Relaxed structures: SnPt2Te6

One point defect at a time was put into SnPt2Te6: Pt-on-Te antisite (site 2 of 3); Sn vacancy; Sn-on-Pt antisite. The perfect cell has 36 atoms. Its lattice was held, and the atoms relaxed.

SnPt2Te6 (P-3m1), relaxed in PBE (VASP):
{"group": "P-3m1", "cell": {"a": 4.135, "c": 16.786}, "sites": [["Pt", "2c", 0, 0, 0.3422], ["Sn", "1a", 0, 0, 0], ["Te", "2d", "1/3", "2/3", 0.2613], ["Te", "2d", "1/3", "2/3", 0.5794], ["Te", "2d", "1/3", "2/3", 0.8902]]}

A neutral Pt-on-Te antisite (site 2 of 3) in SnPt2Te6 (P-3m1), 36-atom cell, relaxed in PBE (VASP):
{"group": "P3m1", "cell": {"a": 8.27, "c": 16.786}, "sites": [["Pt", "1a", 0, 0, 0.1155], ["Pt", "1b", "1/3", "2/3", 0.3286], ["Pt", "1b", "1/3", "2/3", 0.659], ["Pt", "3d", 0.3324, 0.1662, 0.3366], ["Pt", "3d", 0.3338, 0.1669, 0.6575], ["Sn", "1b", "1/3", "2/3", 0.9973], ["Sn", "3d", 0.3036, 0.1518, 0.0164], ["Te", "1a", 0, 0, 0.4146], ["Te", "1a", 0, 0, 0.7368], ["Te", "1c", "2/3", "1/3", 0.2562], ["Te", "1c", "2/3", "1/3", 0.5787], ["Te", "1c", "2/3", "1/3", 0.9207], ["Te", "3d", 0.006, 0.503, 0.4114], ["Te", "3d", 0.0078, 0.5039, 0.1138], ["Te", "3d", 0.1574, 0.3147, 0.2485], ["Te", "3d", 0.163, 0.326, 0.8953], ["Te", "3d", 0.1674, 0.3348, 0.5791], ["Te", "3d", 0.5002, 0.0005, 0.7389]]}

A neutral Sn vacancy in SnPt2Te6 (P-3m1), 36-atom cell, relaxed in PBE (VASP):
{"group": "P-3m1", "cell": {"a": 8.27, "c": 16.786}, "sites": [["Pt", "2c", 0, 0, 0.3381], ["Pt", "6i", 0.0005, 0.5003, 0.3353], ["Sn", "3e", 0, 0.5, 0], ["Te", "2d", "1/3", "2/3", 0.2472], ["Te", "2d", "1/3", "2/3", 0.5847], ["Te", "2d", "1/3", "2/3", 0.8921], ["Te", "6i", 0.1578, 0.3155, 0.1041], ["Te", "6i", 0.1659, 0.3318, 0.7436], ["Te", "6i", 0.1689, 0.3379, 0.4141]]}

A neutral Sn-on-Pt antisite in SnPt2Te6 (P-3m1), 36-atom cell, relaxed in PBE (VASP):
{"group": "P3m1", "cell": {"a": 8.27, "c": 16.786}, "sites": [["Pt", "1a", 0, 0, 0.6583], ["Pt", "3d", 0.5003, 0.0005, 0.3426], ["Pt", "3d", 0.5008, 0.0017, 0.66], ["Sn", "1a", 0, 0, 0.0019], ["Sn", "1a", 0, 0, 0.341], ["Sn", "3d", 0.0033, 0.5016, 0.9968], ["Te", "1b", "1/3", "2/3", 0.2601], ["Te", "1b", "1/3", "2/3", 0.5829], ["Te", "1b", "1/3", "2/3", 0.886], ["Te", "1c", "2/3", "1/3", 0.1031], ["Te", "1c", "2/3", "1/3", 0.4228], ["Te", "1c", "2/3", "1/3", 0.7422], ["Te", "3d", 0.1661, 0.3321, 0.7394], ["Te", "3d", 0.1684, 0.3368, 0.1093], ["Te", "3d", 0.1785, 0.357, 0.4285], ["Te", "3d", 0.33, 0.165, 0.8893], ["Te", "3d", 0.3352, 0.1676, 0.5808], ["Te", "3d", 0.3598, 0.1799, 0.2538]]}
